Computed properties of HfTi2AlB (P4/mmm)

HfTi2AlB was derived from HfTi2InB (P4/mmm) by replacing In by Al.

The geometry is from r2SCAN (our DFT code, 500 eV cutoff) under symmetry constraints. Values from the hybrid HSE06 (our DFT code), PBEsol (our DFT code) and the machine-learned potential PET-OMat-S follow a separate relaxation.

Computing times, on virtual CPUs of a shared AMD EPYC server
Method | k-points | One run
r2SCAN (our DFT code) | 9×9×8 | 29 s on 1 CPU
r2SCAN (VASP) | 9×9×8 | not given
PBEsol (our DFT code) | 9×9×8 | 30 s on 1 CPU
r2SCAN+SOC (our DFT code) | 9×9×8 | 50 s on 1 CPU
HSE06 (our DFT code) | 7×7×7 | 48 s on 2 CPUs
PET-OMat-S | n/a | under 1 s on 1 CPU
PBEsol+DMFT (w2dynamics) | 12×12×10 | not given
One run is the wall time to compute the 5-atom cell from scratch, at fixed geometry with those k-points, plus any analysis of its bands, orbitals and charges, which differs between methods. DMFT's k-points and times are for primitive cells, which can have fewer atoms, and one run covers its bands and all the iterations of its loop.

HSE06 tends to make a metal's bands too wide and its moments too large, so a GGA is often nearer to measurement. The density of states is a broadened average over interpolated bands, and can be 20% or more from the value at the Fermi level itself.

The crystal is tetragonal (P4/mmm). Its primitive cell in extended XYZ format, in Å:
5
Lattice="4.289 0 0 0 4.289 0 0 0 4.4921" pbc="T T T"
B 0 0 2.246
Ti 0 2.144 2.246
Ti 2.144 0 2.246
Al 2.144 2.144 0
Hf 0 0 0

At 0 K, r2SCAN finds no imaginary vibration at the zone centre, though PET-OMat-S finds it unstable, with imaginary vibration in a supercell of 40 atoms (down to 53i cm⁻¹).

Property | r2SCAN | HSE06 | PBEsol | PET-OMat-S
Formation energy (eV/atom) | −0.427 | −0.443 | −0.375 | −0.373
Volume per atom (Å³) | 16.53 | 16.43 | 16.24 | 16.67
Bulk modulus (GPa) | n/a | 140 | 136 | 128
Density of states at E_F (states/eV per atom) | 0.54 | 0.42 | 0.58 | n/a
Shear modulus (GPa) | n/a | 111 | 100 | 91
Debye temperature from elasticity (K) | n/a | 542 | 515 | 493
Highest phonon at Γ (cm⁻¹) | 694 | 717 | 702 | 679

It has no band gap in r2SCAN, and the states at the Fermi level are mainly Ti d. It has none in HSE06 either. Dynamical mean-field theory (PBEsol+DMFT in w2dynamics; U = 3.7 eV and J = 0.57 eV on Ti d) describes the paramagnet at 600 K. Such results depend on U and J. The paramagnet is a Fermi liquid. It has a mass enhancement of 1.2 and no large unscreened d moment.